Computed properties of Mn3Co3Sn2 (Amm2)

The starting structure is that of Fe3Sn (P6_3/mmc), with Fe replaced by equal parts of Mn and Co in one ordered arrangement.

PBE: plane-wave DFT, gave the structure
MACE-MPA-0: machine-learned potential, relaxed for itself
r2SCAN: meta-GGA DFT, at the PBE geometry

Computing times, on virtual CPUs of a shared Intel Xeon (Granite Rapids) server
Method | k-points | One run
PBE | 8×7×7 | 61 s on 12 CPUs
r2SCAN | 8×7×7 | 4.5 min on 2 CPUs
MACE-MPA-0 | n/a | under 1 s on 1 CPU
One run is the wall time to compute the 8-atom cell from scratch, at fixed geometry with those k-points, plus any analysis of its bands, orbitals and charges, which differs between methods.

The density of states is a broadened average over interpolated bands, and can be 20% or more from the value at the Fermi level itself. The formation energy's elemental references include antiferromagnetic fcc Mn. Bulk Mn3Co3Sn2 was computed with parallel spins. At its relaxed geometry under PBE, the lower of two antiparallel starts ends within 15 meV per magnetic atom, so the true order is left open. The k-mesh alone can make changes of about 3% in the density of states, so its trend here is hardly resolved.

Property | Method and value
Formation energy (eV/atom) | PBE gives 0.091, MACE-MPA-0 gives 0.054
Bulk modulus (GPa) | MACE-MPA-0 gives 103
Density of states within 0.4 eV of E_F (states/eV per atom) | PBE gives 1.10, r2SCAN gives 0.60

At 0 K, MACE-MPA-0 finds no imaginary vibration in a supercell of 64 atoms. In PBE it is unstable against its elements.

Orthorhombic, Amm2 (No. 38), with a = 4.325 Å, b = 5.534 Å, c = 9.249 Å
Mn 2b (1/2, 0, 0.853), 4d (0, 0.270, 0.423)
Co 4e (1/2, 0.240, 0.076), 2a (0, 0, 0.155)
Sn 2b (1/2, 0, 0.329), 2a (0, 0, 0.666)